Ta3Mo5 (P-4m2)

The starting structure is a calculated one from the Alexandria database (agm003261897).

r2SCAN: meta-GGA DFT (our DFT code), gave the structure
PBEsol: plane-wave DFT (our DFT code), relaxed for itself

Computing times, on virtual CPUs of a shared AMD EPYC server
Method | k-points | One run
r2SCAN (our DFT code) | 8×8×6 | 53 s on 1 CPU
PBEsol (our DFT code) | 8×8×6 | 50 s on 1 CPU
MS0 (VASP) | 8×8×6 | not given
r2SCAN+SOC (our DFT code) | 8×8×6 | 81 s on 2 CPUs
HSE06 (our DFT code) | 7×7×5 | 50 s on 6 CPUs
HISS (our DFT code) | 7×7×5 | 58 s on 6 CPUs
One run is the wall time to compute the 8-atom cell from scratch, at fixed geometry with those k-points, plus any analysis of its bands, orbitals and charges, which differs between methods.

The resistivity is only the part that phonons cause in a perfect, ordered crystal, by the Boltzmann equation with harmonic phonons and no thermal expansion. In tests, half of 74 compounds measured 1.1 to 2 times r2SCAN's value, or 1.2 to 2.1 times PBEsol's, in part from their defects. A quarter measured more, carbides often several times as much, and a few about a third less than was computed. Spin-orbit coupling is left out, and can matter with Ta: in tests with Ta, W, Re, Ir and Pt, leaving it out put the resistivity 4 to 36% low. The mean over directions is the inverse of the mean conductivity, and is near a polycrystal's value.

Formation energy (eV/atom): r2SCAN gives −0.114, PBEsol gives −0.114
Volume per atom (Å³): r2SCAN gives 16.38, PBEsol gives 16.06
Resistivity from phonons at 300 K (mean over directions), in μΩ cm: r2SCAN gives 5.87, PBEsol gives 5.51
Bulk modulus (GPa): PBEsol gives 256

It has no band gap in r2SCAN, and the states at the Fermi level are mainly Mo d and Ta d. It has none in HSE06 or HISS either.

At 0 K, r2SCAN finds no imaginary vibration in a supercell of 144 atoms.

The crystal is tetragonal (P-4m2). Its primitive cell in POSCAR format:
Ta3Mo5
1.0
4.5234 0 0
0 4.5234 0
0 0 6.4055
Mo Ta
5 3
Direct
0.5 0.5 0
0.5 0.5 0.5
0 0 0.5
0 0.5 0.7484
0.5 0 0.2516
0 0 0
0 0.5 0.2553
0.5 0 0.7447